Sn2Pt2S2Te5Se (Cm)

Sn2Pt2S2Te5Se was derived from ZrPtSSe3 (Pm; itself made from PtSe2 by substitution) by replacing 83.3% of the Se by Te in an ordered pattern, then replacing Zr by Sn.

PBEsol: plane-wave DFT (our DFT code), gave the structure
HSE06: hybrid DFT (VASP), at the PBEsol geometry
r2SCAN: meta-GGA DFT (our DFT code), relaxed for itself

Computing times, on virtual CPUs of a shared AMD EPYC server
Method | k-points | One run
PBEsol (our DFT code) | 6×6×6 | 3.2 min on 1 CPU
r2SCAN (our DFT code) | 6×6×6 | 1.8 min on 2 CPUs
HSE06 (VASP) | 6×6×6 | not given
One run is the wall time to compute the 12-atom cell from scratch, at fixed geometry with those k-points, plus any analysis of its bands, orbitals and charges, which differs between methods. HSE06 (VASP) takes its exact exchange from every second k-point along each axis.

The formation energy's elemental references include the S8 molecule. HSE06 tends to make a metal's bands too wide and its moments too large, so a GGA is often nearer to measurement. The density of states is a broadened average over interpolated bands, and can be 20% or more from the value at the Fermi level itself.

Formation energy (eV/atom): PBEsol gives −0.268, r2SCAN gives −0.292
Volume per atom (Å³): PBEsol gives 24.64, r2SCAN gives 27.52
Bulk modulus (GPa): PBEsol gives 45, r2SCAN gives 26
Density of states within 0.4 eV of E_F (states/eV per atom): PBEsol gives 0.34, HSE06 gives 0.19, r2SCAN gives 0.21

It has no band gap in PBEsol. It has none in HSE06 either. The hybrid HSE06 in our DFT code has no result, as it relaxes the crystal to another structure. The machine-learned potential SevenNet-l3i5 has no result, as it relaxes the crystal to another structure.

At 0 K, PBEsol finds no imaginary vibration at the zone centre.

data_Sn2Pt2S2Te5Se
_symmetry_space_group_name_H-M 'Cm'
_symmetry_Int_Tables_number 8
_cell_length_a 11.091
_cell_length_b 7.822
_cell_length_c 8.702
_cell_angle_alpha 90
_cell_angle_beta 128.44
_cell_angle_gamma 90
loop_
_atom_site_label
_atom_site_fract_x
_atom_site_fract_y
_atom_site_fract_z
S1 0.564 0 0.3553
S2 0.0751 0 0.3608
Te1 0.4466 0 0.6367
Se1 0.9289 0 0.6377
Te2 0.2496 0.2457 0.8125
Te3 0.2479 0.2505 0.1863
Sn1 0 0 0.0064
Sn2 0.5055 0 0.0166
Pt1 0.2426 0.253 0.4945